Crystal record: FeAl2B6 (C2/m)

The starting structure is that of AlB2 (P6/mmm), with 1/3 of the Al replaced by Fe in one ordered arrangement.

We optimised the atoms and lattice with plane-wave PBEsol in GPAW, keeping the symmetry. We then ran r2SCAN (GPAW) on the result. For comparison we relaxed it with the machine-learned potential MACE-MPA-0.

Computing times, on virtual CPUs of a shared server
Method | k-points | One run
PBEsol (GPAW) | 11×11×5 | 2 min on 8 CPUs
r2SCAN (GPAW) | 11×11×5 | 5.8 min on 8 CPUs
MACE-MPA-0 | n/a | under 1 s on 1 CPU
One run is the wall time to compute the 9-atom cell from scratch, at fixed geometry with those k-points, plus any analysis of its bands, orbitals and charges, which differs between methods.

The density of states is a broadened average over interpolated bands, and can be 20% or more from the value at the Fermi level itself. Bulk FeAl2B6 was computed with parallel spins. At its relaxed geometry under PBEsol, one antiparallel start ends about 110 meV per magnetic atom higher, and no other order was tried.

data_FeAl2B6
_symmetry_space_group_name_H-M 'C2/m'
_symmetry_Int_Tables_number 12
_cell_length_a 8.115
_cell_length_b 2.968
_cell_length_c 6.105
_cell_angle_alpha 90
_cell_angle_beta 96.82
_cell_angle_gamma 90
loop_
_atom_site_label
_atom_site_fract_x
_atom_site_fract_y
_atom_site_fract_z
B1 0.0574 0 0.3887
B2 0.6117 0 0.2749
B3 0.7231 0 0.0556
Al1 0.3343 0 0.3253
Fe1 0 0 0

Property | PBEsol | MACE-MPA-0 | r2SCAN
Formation energy (eV/atom) | −0.081 | −0.050 | n/a
Spin moment per atom (μB) | 0.22 | n/a | 0.28
Volume per atom (Å³) | 8.11 | 8.12 | n/a
Bulk modulus (GPa) | n/a | 245 | n/a
Density of states at E_F (states/eV per atom) | 0.25 | n/a | 0.16

It has no band gap in PBEsol, and the states at the Fermi level are mainly Fe d.

At 0 K, MACE-MPA-0 finds it unstable, with imaginary vibration at the zone centre (down to 74i cm⁻¹).